La4P3N (Pm-3m)

La4P3N was modelled from LaN (Fm-3m) by replacing 75% of the N by P in an ordered pattern.

PBE: plane-wave DFT (VASP), gave the structure
mBJ: DFT with a model potential (VASP), at the PBE geometry
PET-OMAD-S: machine-learned potential, relaxed for itself

Computing times, on virtual CPUs of a shared server
Method | k-points | One run
PBE (VASP) | 5×5×5 | 93 s on 1 CPU
mBJ (VASP) | 5×5×5 | 16 min on 1 CPU
PET-OMAD-S | n/a | under 1 s on 1 CPU
One run is the wall time to compute the 8-atom cell from scratch, at fixed geometry with those k-points, plus any analysis of its bands, orbitals and charges, which differs between methods.

A machine-learned potential finds that this structure, once disturbed, distorts and gains at least 123 meV per atom. The formation energy's elemental references include orthorhombic P.

{"space_group": "Pm-3m (No. 221)", "abc_angstrom": [5.903, 5.903, 5.903], "angles": [90, 90, 90], "sites": [["P", "3c", 0, 0.5, 0.5], ["N", "1a", 0, 0, 0], ["La", "3d", 0, 0, 0.5], ["La", "1b", 0.5, 0.5, 0.5]]}

At 0 K, PBE finds it unstable, with imaginary vibration at the zone centre (down to 289i cm⁻¹).

Property | Method and value
Band gap (eV) | PBE gives 0.00, mBJ gives 0.30
Formation energy (eV/atom) | PBE gives −1.349, PET-OMAD-S gives −1.216
Volume per atom (Å³) | PBE gives 25.71, PET-OMAD-S gives 25.03
Bulk modulus (GPa) | PBE gives 77, PET-OMAD-S gives 86

It has no band gap in PBE.